Crystal record: RbSe3Br (R3m)

RbSe3Br was modelled from RbO3Br (R3m) by replacing O by Se.

The geometry is from r2SCAN (VASP, 520 eV cutoff) under symmetry constraints. Values from PBEsol (VASP), the machine-learned potential MACE-MPA-0 and LAK (VASP) follow a separate relaxation.

Computing times, on virtual CPUs of a shared Intel Xeon server
Method | k-points | One run
r2SCAN (VASP) | 5×5×5 | not given
r2SCAN (GPAW) | 5×5×5 | 4.5 min on 8 CPUs
PBEsol (VASP) | 5×5×5 | not given
LAK (VASP) | 5×5×5 | not given
MACE-MPA-0 | n/a | under 1 s on 1 CPU
One run is the wall time to compute the 5-atom cell from scratch, at fixed geometry with those k-points, plus any analysis of its bands, orbitals and charges, which differs between methods.

An atom moved by 1.1 Å as the cell relaxed, so its bonds may not be those that it was built with. A machine-learned potential finds that this structure, once disturbed, distorts and gains at least 226 meV per atom. The formation energy's elemental references include the Br2 molecule.

The crystal is trigonal (R3m). Its primitive cell in POSCAR format:
RbSe3Br
1.0
3.8948 2.2487 3.4829
-3.8948 2.2487 3.4829
0 -4.4974 3.4829
Se Br Rb
3 1 1
Direct
0.9447 0.6354 0.6354
0.6354 0.6354 0.9447
0.6354 0.9447 0.6354
0.3691 0.3691 0.3691
0.0512 0.0512 0.0512

Rb has 1 Br at 3.32 and 3 Se at 3.55 Å.

Band gap (eV): r2SCAN gives 1.20, PBEsol gives 0.82, LAK gives 1.43
Formation energy (eV/atom): r2SCAN gives −0.485, PBEsol gives −0.396, MACE-MPA-0 gives −0.421, LAK gives −0.497
Volume per atom (Å³): r2SCAN gives 36.60, PBEsol gives 34.17, MACE-MPA-0 gives 35.36, LAK gives 37.39
Harmonic-mean electron mass (m_e): PBEsol gives 1.370
Highest TO phonon at Γ (cm⁻¹): PBEsol gives 288, MACE-MPA-0 gives 291

In r2SCAN the gap is indirect; the valence edge is mainly Se p; the conduction edge is mainly Se p.

At 0 K, PBEsol finds it unstable, with imaginary vibration at the zone centre (down to 39i cm⁻¹).